Relaxed structures: Hf2TiN3

In Hf2TiN3, one N atom in 15 (site 2 of 2) was replaced by C, O or Cl. All runs used one cell of 30 atoms, in which the atoms and the lattice relaxed.

Hf2TiN3 (C2/m), relaxed in PBEsol (Quantum ESPRESSO):
{"group": "C2/m", "cell": {"a": 5.411, "b": 9.361, "c": 3.13, "beta": 125.34}, "sites": [["Hf", "4g", 0, 0.3356, 0], ["N", "2d", 0, 0.5, 0.5], ["N", "4h", 0, 0.1643, 0.5], ["Ti", "2a", 0, 0, 0]]}

C substituting for N (site 2 of 2) in Hf2TiN3 (C2/m), 1 in 15, relaxed in PBEsol (Quantum ESPRESSO):
{"group": "C2/m", "cell": {"a": 10.386, "b": 9.386, "c": 7.675, "beta": 119.68}, "sites": [["C", "2d", 0, 0.5, 0.5], ["Hf", "4g", 0, 0.1638, 0], ["Hf", "8j", 0.1005, 0.3354, 0.4004], ["Hf", "8j", 0.1989, 0.1646, 0.7992], ["N", "4h", 0, 0.1631, 0.5], ["N", "4i", 0.1005, 0, 0.9005], ["N", "4i", 0.1995, 0.5, 0.2977], ["N", "8j", 0.1003, 0.335, 0.9013], ["N", "8j", 0.1999, 0.1638, 0.2982], ["Ti", "2b", 0, 0.5, 0], ["Ti", "4i", 0.1022, 0, 0.403], ["Ti", "4i", 0.1939, 0.5, 0.7919]]}

O substituting for N (site 2 of 2) in Hf2TiN3 (C2/m), 1 in 15, relaxed in PBEsol (Quantum ESPRESSO):
{"group": "C2/m", "cell": {"a": 10.392, "b": 9.34, "c": 7.655, "beta": 119.48}, "sites": [["Hf", "4g", 0, 0.1671, 0], ["Hf", "8j", 0.1022, 0.3312, 0.3967], ["Hf", "8j", 0.2008, 0.1645, 0.8002], ["N", "4h", 0, 0.1662, 0.5], ["N", "4i", 0.0971, 0, 0.8972], ["N", "4i", 0.2006, 0.5, 0.3025], ["N", "8j", 0.1006, 0.3375, 0.8979], ["N", "8j", 0.2011, 0.1626, 0.301], ["O", "2d", 0, 0.5, 0.5], ["Ti", "2b", 0, 0.5, 0], ["Ti", "4i", 0.0966, 0, 0.3981], ["Ti", "4i", 0.2114, 0.5, 0.8162]]}

Cl substituting for N (site 2 of 2) in Hf2TiN3 (C2/m), 1 in 15, relaxed in PBEsol (Quantum ESPRESSO):
{"group": "C2/m", "cell": {"a": 10.537, "b": 9.423, "c": 7.751, "beta": 119.94}, "sites": [["Cl", "2d", 0, 0.5, 0.5], ["Hf", "4g", 0, 0.1659, 0], ["Hf", "8j", 0.108, 0.3203, 0.3868], ["Hf", "8j", 0.199, 0.1649, 0.799], ["N", "4h", 0, 0.1668, 0.5], ["N", "4i", 0.0927, 0, 0.8904], ["N", "4i", 0.2015, 0.5, 0.3007], ["N", "8j", 0.1003, 0.3358, 0.8999], ["N", "8j", 0.2049, 0.1582, 0.2974], ["Ti", "2b", 0, 0.5, 0], ["Ti", "4i", 0.0974, 0, 0.3982], ["Ti", "4i", 0.2217, 0.5, 0.8324]]}
